Relaxed structures: RuAgCu2

The outermost plane of Ag on both faces of a (11-20) film of RuAgCu2 was replaced by Mg, Rh or Pt. The film has 24 atoms in its cell. They relaxed, at the in-plane lattice that an earlier step gave it.

A (11-20) film of RuAgCu2, about 8 Å thick, spin-polarized, relaxed in PBEsol:
24
Lattice="8.7684 0 0 0 4.5926 0 0 0 19.6288" pbc="T T F"
Ag 5.412 3.861 6.258
Cu 3.141 0.682 6.781
Ru 7.804 0.663 6.777
Cu 1.154 3.894 6.787
Ag 5.362 1.573 7.631
Ru 7.782 2.975 7.759
Cu 1.183 1.612 7.863
Cu 3.195 3.052 7.885
Ag 5.426 3.853 9.109
Ru 7.807 0.742 9.174
Cu 3.192 0.802 9.212
Cu 1.152 3.846 9.218
Cu 1.152 1.55 10.411
Cu 3.192 3.098 10.417
Ag 5.426 1.557 10.52
Ru 7.807 3.038 10.455
Cu 3.195 0.755 11.744
Cu 1.183 3.908 11.766
Ru 7.782 0.679 11.87
Ag 5.362 3.87 11.998
Cu 1.154 1.598 12.842
Cu 3.141 2.978 12.848
Ru 7.804 2.959 12.852
Ag 5.412 1.565 13.371

A (11-20) film of RuAgCu2, about 8 Å thick, with Mg for the outermost Ag, spin-polarized, relaxed in PBEsol:
24
Lattice="8.7684 0 0 0 4.5926 0 0 0 20.1142" pbc="T T F"
Mg 5.506 3.822 6.48
Ru 7.853 0.681 6.991
Cu 1.162 3.87 7.009
Cu 3.124 0.691 7.051
Ag 5.376 1.554 7.831
Ru 7.767 3.01 7.996
Cu 1.174 1.625 8.143
Cu 3.196 3.041 8.122
Ru 7.754 0.767 9.392
Ag 5.405 3.837 9.353
Cu 3.175 0.793 9.468
Cu 1.118 3.862 9.451
Cu 3.175 3.09 10.646
Cu 1.118 1.566 10.663
Ru 7.754 3.064 10.722
Ag 5.405 1.541 10.761
Cu 3.196 0.745 11.993
Cu 1.174 3.921 11.971
Ru 7.767 0.713 12.118
Ag 5.376 3.851 12.283
Cu 1.162 1.574 13.106
Cu 3.124 2.988 13.063
Ru 7.853 2.977 13.123
Mg 5.506 1.526 13.634

A (11-20) film of RuAgCu2, about 8 Å thick, with Rh for the outermost Ag, relaxed in PBEsol:
24
Lattice="8.7684 0 0 0 4.5926 0 0 0 20.1142" pbc="T T F"
Rh 5.786 3.904 6.641
Cu 3.165 0.583 7.016
Ru 7.713 0.711 7.023
Cu 1.072 3.911 7.048
Ag 5.28 1.603 7.888
Ru 7.727 2.948 8.041
Cu 1.174 1.597 8.092
Cu 3.159 3.033 8.122
Cu 3.168 0.789 9.444
Ag 5.386 3.886 9.35
Ru 7.826 0.748 9.452
Cu 1.155 3.843 9.458
Cu 1.155 1.547 10.656
Ru 7.826 3.044 10.663
Cu 3.168 3.086 10.67
Ag 5.386 1.589 10.764
Cu 3.159 0.737 11.992
Cu 1.174 3.893 12.022
Ru 7.727 0.652 12.074
Ag 5.28 3.899 12.226
Cu 1.072 1.615 13.067
Cu 3.165 2.879 13.098
Ru 7.713 3.007 13.092
Rh 5.786 1.608 13.473

A (11-20) film of RuAgCu2, about 8 Å thick, with Pt for the outermost Ag, relaxed in PBEsol:
24
Lattice="8.7684 0 0 0 4.5926 0 0 0 20.1142" pbc="T T F"
Pt 5.618 3.905 6.648
Cu 3.205 0.569 6.983
Ru 7.707 0.695 7.026
Cu 1.096 3.926 7.043
Ag 5.29 1.613 7.915
Ru 7.757 2.944 8.017
Cu 1.188 1.597 8.072
Cu 3.169 3.035 8.117
Cu 3.169 0.791 9.442
Ru 7.843 0.753 9.438
Ag 5.409 3.889 9.375
Cu 1.161 3.837 9.457
Cu 1.161 1.541 10.657
Ag 5.409 1.593 10.739
Ru 7.843 3.049 10.676
Cu 3.169 3.087 10.672
Cu 3.169 0.739 11.997
Cu 1.188 3.894 12.042
Ru 7.757 0.648 12.097
Ag 5.29 3.909 12.199
Cu 1.096 1.63 13.071
Cu 3.205 2.866 13.131
Ru 7.707 2.991 13.088
Pt 5.618 1.609 13.467
